Triclinic CrNi2S4 from first principles

CrNi2S4 was derived from CrV2S4 (C2/m) by replacing V by Ni.

How was it computed?
Structure relaxed by PBEsol in a DFT program. Also run on that structure: the hybrid HSE06. Relaxed separately: the machine-learned potential SevenNet-0.

Computing times, on virtual CPUs of a shared Intel Xeon server
Method | k-points | One run
PBEsol | 6×6×6 | 3.5 min on 6 CPUs
r2SCAN | 6×6×6 | 2.5 min on 8 CPUs
HSE06 | 6×6×6 | 11 min on 16 CPUs
SevenNet-0 | n/a | under 1 s on 1 CPU
PBEsol+DMFT (w2dynamics) | 10×8×6 | not given
One run is the wall time to compute the 14-atom cell from scratch, at fixed geometry with those k-points, plus any analysis of its bands, orbitals and charges, which differs between methods. DMFT's k-points and times are for primitive cells, which can have fewer atoms, and one run covers its bands and all the iterations of its loop.

The cell's proportions changed by 32% as it relaxed. The formation energy's elemental references include the S8 molecule. HSE06 tends to make a metal's bands too wide and its moments too large, so a GGA is often nearer to measurement. The density of states is a broadened average over interpolated bands, and can be 20% or more from the value at the Fermi level itself. Bulk CrNi2S4 was computed with one antiparallel order, which can lower its symmetry. At its relaxed geometry under PBEsol, the parallel order ends about 65 meV per magnetic atom lower, so the moment, gap and stability given are not the ground state's.

Where are the atoms?
The crystal is triclinic (P-1). Its 14-atom cell in POSCAR format:
CrNi2S4
1.0
5.5662 -2.1147 -0.1187
-0.3284 7.1549 -0.3372
3.0601 1.3046 4.9017
S Ni Cr
8 4 2
Direct
0.7947 0.8529 0.4516
0.2053 0.1471 0.5484
0.7074 0.1463 0.0482
0.2926 0.8537 0.9518
0.7947 0.3529 0.4516
0.2053 0.6471 0.5484
0.7074 0.6463 0.0482
0.2926 0.3537 0.9518
0.2418 0.9421 0.306
0.7582 0.0579 0.694
0.2418 0.4421 0.306
0.7582 0.5579 0.694
0 0 0
0 0.5 0

What does the calculation predict?
Property | PBEsol | HSE06 | SevenNet-0
Formation energy (eV/atom) | −0.539 | n/a | −0.460
Spin moment per atom (μB) | 0.00 | 0.16 | n/a
Volume per atom (Å³) | 14.22 | n/a | 15.04
Density of states within 0.4 eV of E_F (states/eV per atom) | 0.62 | 0.17 | n/a

It has no band gap in PBEsol, and the states at the Fermi level are mainly Ni d, S p and Cr d. It has none in HSE06 either. Dynamical mean-field theory (PBEsol+DMFT in w2dynamics; U = 4.5 eV and J = 0.7 eV on Cr d; U = 8.5 eV and J = 0.93 eV on Ni d; a static U of 3 eV on S p) describes the paramagnet at 600 K. Such results depend on U and J, and some true Mott insulators stay metals. The paramagnet is a bad metal, in which d electrons of Cr scatter too strongly to form quasiparticles, so it has no mass enhancement. It has unscreened d moments of up to 2.0 μB.